Relaxed structures: Sc4AlBN6

In Sc4AlBN6, every Al atom was replaced by Y or In. Each began in the structure of Sc4AlBN6, and the atoms and the lattice relaxed within its symmetry.

Sc4YBN6 (P3m1), unstable to distortion according to a learned potential, relaxed in r2SCAN:
{"group": "P3m1", "cell": {"a": 3.519, "c": 15.429}, "sites": [["B", "1a", 0, 0, 0.5257], ["N", "1a", 0, 0, 0.316], ["N", "1a", 0, 0, 0.6169], ["N", "1a", 0, 0, 0.9463], ["N", "1c", "2/3", "1/3", 0.1157], ["N", "1c", "2/3", "1/3", 0.4948], ["N", "1c", "2/3", "1/3", 0.7775], ["Sc", "1a", 0, 0, 0.8118], ["Sc", "1c", "2/3", "1/3", 0.3575], ["Sc", "1c", "2/3", "1/3", 0.6411], ["Sc", "1c", "2/3", "1/3", 0.9811], ["Y", "1a", 0, 0, 0.1657]]}

Sc4YBN6 (P3m1), unstable to distortion according to a learned potential, relaxed in PBEsol:
{"group": "P3m1", "cell": {"a": 3.5, "c": 15.271}, "sites": [["B", "1a", 0, 0, 0.5248], ["N", "1a", 0, 0, 0.316], ["N", "1a", 0, 0, 0.6176], ["N", "1a", 0, 0, 0.9467], ["N", "1c", "2/3", "1/3", 0.1156], ["N", "1c", "2/3", "1/3", 0.4949], ["N", "1c", "2/3", "1/3", 0.7787], ["Sc", "1a", 0, 0, 0.8116], ["Sc", "1c", "2/3", "1/3", 0.3569], ["Sc", "1c", "2/3", "1/3", 0.6416], ["Sc", "1c", "2/3", "1/3", 0.9804], ["Y", "1a", 0, 0, 0.1652]]}

Sc4InBN6 (P3m1), unstable to distortion according to a learned potential, relaxed in PBEsol:
{"group": "P3m1", "cell": {"a": 3.437, "c": 15.427}, "sites": [["B", "1a", 0, 0, 0.5193], ["In", "1a", 0, 0, 0.1729], ["N", "1a", 0, 0, 0.3137], ["N", "1a", 0, 0, 0.6114], ["N", "1a", 0, 0, 0.9481], ["N", "1c", "2/3", "1/3", 0.1238], ["N", "1c", "2/3", "1/3", 0.49], ["N", "1c", "2/3", "1/3", 0.7755], ["Sc", "1a", 0, 0, 0.8138], ["Sc", "1c", "2/3", "1/3", 0.3536], ["Sc", "1c", "2/3", "1/3", 0.6398], ["Sc", "1c", "2/3", "1/3", 0.988]]}
